Crystal record: TiAuAl (F-43m)

TiAuAl was modelled from HfAuAl (F-43m) by replacing Hf by Ti.

Method
Structure relaxed by r2SCAN in the program VASP. Also run on that structure: the hybrid HSE06 (Quantum ESPRESSO).

Computing times, on virtual CPUs of a shared Intel Xeon server
Method | k-points | One run
r2SCAN (VASP) | 9×9×9 | not given
OFR2 (VASP) | 9×9×9 | not given
LAK (VASP) | 9×9×9 | not given
HSE06 (Quantum ESPRESSO) | 5×5×5 | 6.1 min on 12 CPUs
DD-r2SCANH (VASP) | 5×5×5 | not given
RPA@r2SCAN (VASP) | n/a | not given
PBEsol+DMFT (w2dynamics) | 18×18×18 | not given
One run is the wall time to compute the 3-atom cell from scratch, at fixed geometry with those k-points, plus any analysis of its bands, orbitals and charges, which differs between methods. One run of DD-r2SCANH (VASP) leaves out the run for its permittivity. The RPA's time for a cell covers about twenty starts of its program, on the primitive cell and several k-meshes, which count as one run. DMFT's k-points and times are for primitive cells, which can have fewer atoms, and one run covers its bands and all the iterations of its loop.

The HSE06 k-mesh misses a band edge, which was reached by a step of 0.15 eV along the r2SCAN bands. A mobility here is the drift mobility that phonons alone allow, with no impurities, defects or alloy disorder; a Hall mobility can be 0.6 to 2 times that. It is from the Boltzmann equation at the r2SCAN geometry, with bands fitted to a separate HSE06 run and spin–orbit coupling added. The phonons and couplings are PBEsol's, as the program for them takes no meta-GGA. The phonons are adjusted to match the speeds of sound and zone-centre vibrations of r2SCAN (VASP), and PBEsol's permittivity is lowered by a rule tuned to measured ones. In tests with r2SCAN the mobility was 0.7 to 1.2 times the highest measured one for the purest crystals (Si, Ge, GaAs and InP). Across 33 crystals this ratio was typically 1.3, as it was with PBEsol, and between 0.8 and 5 in four cases out of five. A change of under about 10% can be numerical.

Structure
The crystal is cubic (F-43m). Its primitive cell in extended XYZ format, in Å:
3
Lattice="0 3.0339 3.0339 3.0339 0 3.0339 3.0339 3.0339 0" pbc="T T T"
Al 3.034 3.034 3.034
Ti 0 0 0
Au 4.551 4.551 4.551

Properties
Band gap (eV): r2SCAN gives 0.85, HSE06 gives 1.11
Formation energy (eV/atom): r2SCAN gives −0.526
Volume per atom (Å³): r2SCAN gives 18.62
Electron mobility at 300 K (mean over directions), in cm²/(V s): r2SCAN gives 236

In r2SCAN the valence edge is mainly Ti d; the conduction edge is mainly Ti d and Au d. Dynamical mean-field theory (PBEsol+DMFT in w2dynamics; U = 3.7 eV and J = 0.57 eV on Ti d) describes the paramagnet at 600 K. Such results depend on U and J, and a gap is typically 0.6 eV off. The paramagnet is an insulator, whose states are 54% Ti d just below the gap and 85% just above. It has a gap of about 0.6 eV and no large unscreened d moment.

Experiment
A sample of this composition has been made, with a cell that fits P63/mmc (quoted by Heletta et al., 2019).

Stability
At 0 K, r2SCAN finds no imaginary vibration at the zone centre. The RPA's numerical error is about 5 meV per atom in a crystal with a clear gap and 15 in one without, or at times three times that, so it doesn't resolve smaller differences. In RPA@r2SCAN (VASP), at the r2SCAN geometry, this crystal's formation energy from the elements is −0.423 eV/atom.